Computed properties of Cs2PbSnBr4Cl2 (I4/mmm)

This crystal was derived from Cs2PbSnBr6 (Fm-3m; itself made from CsPbBr3 by substitution) by replacing 33.3% of the Br by Cl in an ordered pattern.

r2SCAN: meta-GGA DFT (VASP), gave the structure
PBE0@PBE: hybrid DFT (GPAW), at the r2SCAN geometry
PBEsol: plane-wave DFT (GPAW), relaxed for itself

Computing times, on virtual CPUs of a shared Intel Xeon server
Method | k-points | One run
r2SCAN (VASP) | 4×4×4 | not given
r2SCAN (GPAW) | 4×4×4 | 8.1 min on 8 CPUs
PBEsol (GPAW) | 4×4×4 | 3.8 min on 2 CPUs
PBE0@PBE (GPAW) | 2×2×2 | 66 s on 4 CPUs
One run is the wall time to compute the 10-atom cell from scratch, at fixed geometry with those k-points, plus any analysis of its bands, orbitals and charges, which differs between methods.

A machine-learned potential finds that this structure, once disturbed, distorts and gains at least 12 meV per atom. Spin-orbit coupling is left out of the properties listed below, though the crystal holds Pb. The formation energy's elemental references include the Br2 molecule.

The crystal is tetragonal (I4/mmm). Its primitive cell in POSCAR format:
Cs2PbSnBr4Cl2
1.0
5.5991 0 5.8948
5.5991 0 -5.8948
-5.5991 5.8948 0
Cl Br Sn Cs Pb
2 4 1 2 1
Direct
0.2531 0.2531 0
0.7469 0.7469 0
0.2524 0.7476 0
0.2524 0.2524 0.5047
0.7476 0.2524 0
0.7476 0.7476 0.4953
0.5 0.5 0
0.75 0.25 0.5
0.25 0.75 0.5
0 0 0

At 0 K, the machine-learned potential PET-MAD-S 1.6 finds it unstable, with imaginary vibration at the zone centre (down to 36i cm⁻¹).

Band gap (eV): r2SCAN gives 1.33, PBE0@PBE gives 2.21, PBEsol gives 0.77
Formation energy (eV/atom): r2SCAN gives −1.582, PBEsol gives −1.434
Volume per atom (Å³): r2SCAN gives 38.91, PBEsol gives 37.61
Harmonic-mean electron mass (m_e): r2SCAN gives 0.190, PBEsol gives 0.141
Harmonic-mean hole mass (m_e): r2SCAN gives 0.13, PBEsol gives 0.08

In r2SCAN the gap is direct; the valence edge is mainly Br p and Sn s; the conduction edge is mainly Sn p and Pb p.